Relaxed structures: ScInAl2O6

In ScInAl2O6, one Sc atom in 4 was replaced by Zn, Mo or W. All runs used one cell of 40 atoms, in which the atoms and the lattice relaxed.

Zn substituting for Sc in ScInAl2O6 (R3), 1 in 4, spin-polarized, relaxed in PBE (VASP):
{"group": "R3", "cell": {"a": 10.287, "c": 13.442}, "sites": [["Al", "3a", 0, 0, 0.1506], ["Al", "3a", 0, 0, 0.6496], ["Al", "9b", 0.002, 0.5004, 0.6471], ["Al", "9b", 0.1679, 0.3365, 0.4847], ["In", "3a", 0, 0, 0.3696], ["In", "9b", 0.1675, 0.8316, 0.7026], ["O", "9b", 0.0289, 0.3574, 0.5765], ["O", "9b", 0.0297, 0.8578, 0.5766], ["O", "9b", 0.0349, 0.6735, 0.0793], ["O", "9b", 0.0363, 0.175, 0.0804], ["O", "9b", 0.138, 0.4648, 0.0792], ["O", "9b", 0.1449, 0.6722, 0.5768], ["O", "9b", 0.1608, 0.0278, 0.743], ["O", "9b", 0.1624, 0.1379, 0.2438], ["Sc", "9b", 0.1668, 0.3338, 0.1987], ["Zn", "3a", 0, 0, 0.8641]]}

Mo substituting for Sc in ScInAl2O6 (R3), 1 in 4, spin-polarized, relaxed in PBE (VASP):
{"group": "R3", "cell": {"a": 10.323, "c": 13.474}, "sites": [["Al", "3a", 0, 0, 0.1498], ["Al", "3a", 0, 0, 0.6438], ["Al", "9b", 0.0006, 0.4991, 0.6474], ["Al", "9b", 0.0017, 0.5001, 0.1517], ["In", "3a", 0, 0, 0.3683], ["In", "9b", 0.1674, 0.8297, 0.7023], ["Mo", "3a", 0, 0, 0.854], ["O", "9b", 0.0279, 0.8566, 0.5774], ["O", "9b", 0.0281, 0.3551, 0.5778], ["O", "9b", 0.0352, 0.6726, 0.0795], ["O", "9b", 0.0371, 0.1755, 0.0803], ["O", "9b", 0.1397, 0.4655, 0.0797], ["O", "9b", 0.1424, 0.6713, 0.5774], ["O", "9b", 0.1608, 0.0251, 0.7464], ["O", "9b", 0.1623, 0.1369, 0.2434], ["Sc", "9b", 0.0013, 0.5013, 0.8648]]}

W substituting for Sc in ScInAl2O6 (R3), 1 in 4, spin-polarized, relaxed in PBE (VASP):
{"group": "R3", "cell": {"a": 10.337, "c": 13.459}, "sites": [["Al", "3a", 0, 0, 0.1492], ["Al", "3a", 0, 0, 0.6433], ["Al", "9b", 0.0003, 0.4984, 0.6473], ["Al", "9b", 0.0028, 0.5004, 0.1517], ["In", "3a", 0, 0, 0.3682], ["In", "9b", 0.1674, 0.8292, 0.7032], ["O", "9b", 0.0276, 0.8563, 0.5777], ["O", "9b", 0.0279, 0.3543, 0.5779], ["O", "9b", 0.036, 0.6725, 0.0791], ["O", "9b", 0.0382, 0.1758, 0.0799], ["O", "9b", 0.1396, 0.4654, 0.0796], ["O", "9b", 0.1426, 0.6706, 0.5764], ["O", "9b", 0.1603, 0.0247, 0.7476], ["O", "9b", 0.1626, 0.1364, 0.2429], ["Sc", "9b", 0.0017, 0.5017, 0.8648], ["W", "3a", 0, 0, 0.855]]}
